Relaxed structures: VReSi4

Films of VReSi4 with (100) faces were cut to different thicknesses. Each has the bulk's composition, and bare surfaces. Indices refer to the conventional cell of the ordered crystal (C2/m). On the tetragonal axes of the simpler crystal in which V and Re aren't told apart, (100) is of the type {001}. The in-plane lattice was held at the bulk's, and all atoms relaxed.

The (100) surface of VReSi4 (C2/m), 7.7 Å film, relaxed in PBEsol:
12
Lattice="3.1334 0 0 0 6.2988 0 0 0 19.3766" pbc="T T F"
Si 0 3.203 6.529
Si 0 6.275 6.566
V 1.567 1.577 7.778
Re 1.567 4.72 7.838
Si 0 3.093 9.033
Si 0 0.061 9.064
Si 1.567 1.529 10.313
Si 1.567 4.796 10.344
Re 0 3.17 11.539
V 0 0.013 11.598
Si 1.567 1.614 12.81
Si 1.567 4.686 12.848

The (100) surface of VReSi4 (C2/m), 11.5 Å film, relaxed in PBEsol:
18
Lattice="3.1334 0 0 0 6.2988 0 0 0 23.2059" pbc="T T F"
Si 0 3.198 6.524
Si 0 6.271 6.554
V 1.567 1.583 7.775
Re 1.567 4.719 7.824
Si 0 0.067 9.041
Si 0 3.089 9.021
Si 1.567 1.543 10.311
Si 1.567 4.783 10.346
V 0 0.01 11.603
Re 0 3.16 11.603
Si 1.567 1.537 12.86
Si 1.567 4.777 12.895
Si 0 3.231 14.185
Si 0 6.253 14.164
Re 1.567 1.601 15.382
V 1.567 4.737 15.431
Si 0 0.049 16.652
Si 0 3.122 16.682

The (100) surface of VReSi4 (C2/m), 15.3 Å film, relaxed in PBEsol:
24
Lattice="3.1334 0 0 0 6.2988 0 0 0 27.0351" pbc="T T F"
Si 0 3.198 6.52
Si 0 6.271 6.547
V 1.567 1.584 7.774
Re 1.567 4.72 7.825
Si 0 0.069 9.034
Si 0 3.088 9.018
Si 1.567 1.538 10.302
Si 1.567 4.787 10.34
V 0 0.013 11.6
Re 0 3.159 11.602
Si 1.567 1.534 12.845
Si 1.567 4.779 12.874
Si 0 3.217 14.19
Si 0 6.27 14.161
Re 1.567 1.591 15.433
V 1.567 4.737 15.436
Si 0 3.212 16.733
Si 0 6.262 16.695
Si 1.567 1.663 18.017
Si 1.567 4.682 18.001
Re 0 0.03 19.21
V 0 3.167 19.261
Si 1.567 1.552 20.515
Si 1.567 4.778 20.488

The (100) surface of VReSi4 (C2/m), 19.1 Å film, relaxed in PBEsol:
30
Lattice="3.1334 0 0 0 6.2988 0 0 0 30.8644" pbc="T T F"
Si 0 3.197 6.519
Si 0 6.272 6.545
V 1.567 1.584 7.774
Re 1.567 4.72 7.825
Si 0 0.069 9.032
Si 0 3.088 9.017
Si 1.567 1.538 10.3
Si 1.567 4.788 10.338
V 0 0.014 11.6
Re 0 3.16 11.603
Si 1.567 1.533 12.843
Si 1.567 4.78 12.868
Si 0 3.22 14.183
Si 0 6.266 14.154
Re 1.567 1.59 15.432
V 1.567 4.74 15.432
Si 0 3.213 16.71
Si 0 6.26 16.681
Si 1.567 1.648 18.022
Si 1.567 4.7 17.996
Re 0 0.021 19.261
V 0 3.167 19.265
Si 1.567 4.691 20.526
Si 1.567 1.642 20.564
Si 0 0.093 21.848
Si 0 3.111 21.832
Re 1.567 4.759 23.039
V 1.567 1.597 23.09
Si 0 3.207 24.319
Si 0 6.282 24.345
